Trigonal Sc2Ge3S3Te3 from first principles

The starting structure is that of Ge3Sb2Te6 (R3m), with half of the Te replaced by S and Sb replaced by Sc in one ordered arrangement.

r2SCAN+rVV10: meta-GGA DFT, gave the structure
rVV10: plane-wave DFT, relaxed for itself

Computing times, on virtual CPUs of a shared AMD EPYC server
Method | k-points | One run
r2SCAN+rVV10 | 10×10×10 | 3.6 min on 2 CPUs
rVV10 | 10×10×10 | 2.6 min on 2 CPUs
r2SCAN | 10×10×10 | 1.8 min on 2 CPUs
One run is the wall time to compute the 11-atom cell from scratch, at fixed geometry with those k-points, plus any analysis of its bands, orbitals and charges, which differs between methods.

The formation energy's elemental references include the S8 molecule. The density of states is a broadened average over interpolated bands, and can be 20% or more from the value at the Fermi level itself.

The crystal is trigonal (R3m). Its primitive cell in POSCAR format:
Sc2Ge3S3Te3
1.0
-3.8797 0 0
1.9398 -3.3599 0
1.9398 1.12 21.1074
S Sc Ge Te
3 2 3 3
Direct
0.5371 0.2686 0.8057
0.2086 0.1043 0.3129
0.9921 0.9961 0.9882
0.8343 0.9171 0.7514
0.3778 0.1889 0.5667
0.9125 0.4562 0.3687
0.4696 0.7348 0.2044
0.2886 0.6443 0.9329
0.1051 0.5526 0.6577
0.6571 0.8285 0.4856
0.7551 0.3776 0.1327

Method | Formation energy (eV/atom) | Density of states within 0.4 eV of E_F (states/eV per atom)
r2SCAN+rVV10 | −0.791 | 0.24
rVV10 | −0.756 | 0.33